Relaxed structures: YGa4AlN6

One point defect at a time was put into YGa4AlN6: Ga vacancy (site 2 of 2); Al interstitial. The perfect cell has 36 atoms. Its lattice was held, and the atoms relaxed.

YGa4AlN6 (Cm), relaxed in r2SCAN:
{"group": "Cm", "cell": {"a": 5.685, "b": 9.838, "c": 5.214, "beta": 90.14}, "sites": [["Al", "2a", 0.3195, 0, 0.4952], ["Ga", "4b", 0.1685, 0.1655, 0.9906], ["Ga", "4b", 0.3398, 0.3266, 0.4938], ["N", "2a", 0.1563, 0.5, 0.4242], ["N", "2a", 0.2897, 0, 0.8525], ["N", "4b", 0.17, 0.1624, 0.3674], ["N", "4b", 0.3561, 0.3116, 0.864], ["Y", "2a", 0.1656, 0.5, 0.9725]]}

A neutral Ga vacancy (site 2 of 2) in YGa4AlN6 (Cm), 36-atom cell, spin-polarized, relaxed in r2SCAN:
35
Lattice="2.8363 4.9188 -5.2104 2.8363 -4.9188 -5.2104 -5.6916 0 -5.221" pbc="T T T"
Ga -0.938 -1.691 -13.013
Al 1.815 -0.037 -13.008
Ga -0.956 1.715 -12.997
Ga -1.896 -3.291 -10.389
Ga 0.922 -1.652 -10.386
Ga -1.912 3.33 -10.389
Y -1.821 0.035 -10.292
Y 3.69 0.064 -10.286
N -0.842 -1.859 -9.72
N -0.875 1.91 -9.668
N 1.614 -0.072 -9.602
Ga 1.913 -3.231 -7.797
Ga -0.902 -1.684 -7.786
Al -3.861 0.005 -7.813
Al 1.79 0.014 -7.759
Ga -0.895 1.714 -7.765
Ga 1.918 3.188 -7.762
N -1.946 0.006 -7.431
N 3.711 0.015 -7.414
N -1.889 -3.316 -7.329
N 0.963 -1.611 -7.119
N 0.955 1.6 -7.095
N -1.9 3.319 -7.127
Ga 0.99 -1.638 -5.167
Y -1.918 -0.099 -5.083
Ga 0.95 1.631 -5.144
N 2.031 -3.075 -4.5
N -0.756 -1.847 -4.451
N 1.688 0.002 -4.459
N -0.847 1.812 -4.519
N 1.993 3.107 -4.515
N -4.038 0.013 -4.45
N -1.96 -0.019 -2.212
N 0.972 -1.583 -1.909
N 0.964 1.599 -1.929

A neutral Ga vacancy (site 2 of 2) in YGa4AlN6 (Cm), 36-atom cell, spin-polarized, relaxed in PBE:
35
Lattice="2.8615 4.9639 -5.2627 2.8615 -4.9639 -5.2627 -5.7437 0 -5.2742" pbc="T T T"
Ga -0.95 -1.704 -13.144
Al 1.83 -0.032 -13.138
Ga -0.958 1.728 -13.125
Ga -1.913 -3.322 -10.492
Ga 0.937 -1.668 -10.488
Ga -1.936 3.355 -10.491
Y -1.841 0.032 -10.405
Y 3.724 0.067 -10.401
N -0.852 -1.864 -9.824
N -0.909 1.91 -9.767
N 1.657 -0.087 -9.694
Ga 1.929 -3.264 -7.875
Ga -0.916 -1.705 -7.863
Al -3.893 0.005 -7.89
Al 1.812 0.01 -7.839
Ga -0.909 1.728 -7.849
Ga 1.935 3.223 -7.844
N -1.969 0.001 -7.489
N 3.743 0.016 -7.47
N -1.904 -3.352 -7.413
N 0.973 -1.624 -7.191
N 0.965 1.611 -7.173
N -1.916 3.354 -7.199
Ga 0.998 -1.646 -5.216
Ga 0.958 1.645 -5.199
Y -1.941 -0.096 -5.147
N -0.862 1.807 -4.568
N 1.994 3.151 -4.563
N 2.041 -3.111 -4.55
N -0.764 -1.828 -4.497
N -4.066 0.009 -4.496
N 1.722 0.008 -4.501
N -1.986 -0.017 -2.216
N 0.984 -1.595 -1.928
N 0.975 1.61 -1.949

A neutral Al interstitial in YGa4AlN6 (Cm), 36-atom cell, relaxed in r2SCAN:
37
Lattice="2.8363 4.9188 -5.2104 2.8363 -4.9188 -5.2104 -5.6916 0 -5.221" pbc="T T T"
Ga -0.865 1.691 -13.057
Al 1.786 0.001 -13
Ga -0.982 -1.606 -12.728
Ga 0.971 -1.647 -10.396
Ga 0.818 1.601 -10.388
Ga -1.913 -3.3 -10.326
Y 3.773 -0.008 -10.347
Ga -1.96 3.285 -10.121
Y -2.128 -0.144 -9.941
N 1.643 -0.004 -9.788
N -0.766 -1.937 -9.66
N -0.946 1.749 -9.708
Ga 1.736 3.401 -8.055
Al 1.68 -0.098 -7.98
Ga 1.931 -3.179 -7.768
Ga -0.942 1.689 -7.773
Ga -0.929 -1.771 -7.722
Al -4.012 -0.103 -7.555
N 0.988 1.635 -7.495
N -2.038 -0.073 -7.43
N 3.533 0.171 -7.338
N -1.925 -3.364 -7.133
N 0.939 -1.588 -7.117
N -1.853 3.311 -7.11
N 3.606 3.202 -6.981
Al 2.614 1.649 -6.573
Ga 0.868 -1.632 -5.166
Y -1.895 0.168 -5.144
Ga 1.142 1.609 -4.755
N -0.968 -1.789 -4.718
N 1.981 -3.051 -4.511
N -0.714 1.924 -4.467
N -4.006 -0.003 -4.44
N 1.975 3.277 -4.17
N 1.391 -0.178 -4.1
N -1.997 0.08 -2.26
N 0.925 1.579 -1.815

A neutral Al interstitial in YGa4AlN6 (Cm), 36-atom cell, relaxed in PBE:
37
Lattice="2.8615 4.9639 -5.2627 2.8615 -4.9639 -5.2627 -5.7437 0 -5.2742" pbc="T T T"
Ga -0.872 1.696 -13.186
Al 1.802 0.004 -13.13
Ga -0.994 -1.622 -12.869
Ga 0.975 -1.665 -10.499
Y 3.803 -0.005 -10.467
Ga 0.834 1.613 -10.485
Ga -1.936 -3.324 -10.435
Ga -1.978 3.327 -10.22
Y -2.138 -0.12 -10.023
N 1.674 -0.011 -9.88
N -0.794 -1.926 -9.774
N -0.951 1.775 -9.801
Al 1.706 -0.103 -8.054
Ga 1.754 3.432 -8.137
Ga 1.939 -3.22 -7.851
Ga -0.94 -1.784 -7.807
Ga -0.945 1.714 -7.843
Al -4.05 -0.103 -7.638
N 1.006 1.642 -7.569
N -2.06 -0.063 -7.502
N 3.565 0.155 -7.372
N -1.938 -3.396 -7.2
N 0.946 -1.606 -7.194
N -1.877 3.352 -7.182
N 3.642 3.236 -7.055
Al 2.642 1.667 -6.622
Ga 0.884 -1.648 -5.22
Y -1.925 0.148 -5.217
N -0.973 -1.797 -4.769
Ga 1.137 1.623 -4.807
N 1.988 -3.1 -4.556
N -4.032 0.008 -4.481
N -0.746 1.907 -4.525
N 1.978 3.318 -4.227
N 1.429 -0.18 -4.149
N -2.022 0.068 -2.264
N 0.932 1.593 -1.841
